Computed properties of Sr2ScNbO6 (P4/mmm)

Sr2ScNbO6 was derived from Ca2BiNbO6 (P4/mmm; itself made from SrTiO3 by substitution) by replacing Bi by Sc, then replacing Ca by Sr.

Structure relaxed by PBE in the program VASP. Also run on that structure: the hybrid HSE06 (VASP) and mBJ (VASP). Relaxed separately: the machine-learned potential MACE-MPA-0.

Computing times, on virtual CPUs of a shared server
Method | k-points | One run
PBE (VASP) | 7×7×3 | 90 s on 1 CPU
mBJ (VASP) | 7×7×3 | 14 min on 1 CPU
HSE06 (VASP) | 4×4×2 | 5.8 min on 8 CPUs
MACE-MPA-0 | n/a | under 1 s on 1 CPU
One run is the wall time to compute the 10-atom cell from scratch, at fixed geometry with those k-points, plus any analysis of its bands, orbitals and charges, which differs between methods.

A machine-learned potential finds that this structure, once disturbed, distorts and gains at least 23 meV per atom.

The crystal is tetragonal (P4/mmm). Its primitive cell in extended XYZ format, in Å:
10
Lattice="4.0754 0 0 0 4.0754 0 0 0 8.2032" pbc="T T T"
O 0 2.038 0
O 2.038 0 0
O 2.038 2.038 6.26
O 0 2.038 4.102
O 2.038 0 4.102
O 2.038 2.038 1.943
Sr 0 0 5.923
Sr 0 0 2.28
Nb 2.038 2.038 0
Sc 2.038 2.038 4.102

Sc has 6 O at 2.04 to 2.16 Å; Nb has 6 O at 1.94 to 2.04 Å.

Property | Method and value
Band gap (eV) | PBE gives 0.80, HSE06 gives 1.89, mBJ gives 1.56
Formation energy (eV/atom) | PBE gives −3.086, MACE-MPA-0 gives −3.181
Volume per atom (Å³) | PBE gives 13.62, MACE-MPA-0 gives 13.82
Bulk modulus (GPa) | PBE gives 148, MACE-MPA-0 gives 147
Harmonic-mean electron mass (m_e) | mBJ gives 0.561
Shear modulus (GPa) | PBE gives 85, MACE-MPA-0 gives 84

In PBE the gap is indirect; the valence edge is mainly O p; the conduction edge is mainly Nb d.

At 0 K, PBE finds it unstable, with imaginary vibration at the zone centre (down to 179i cm⁻¹).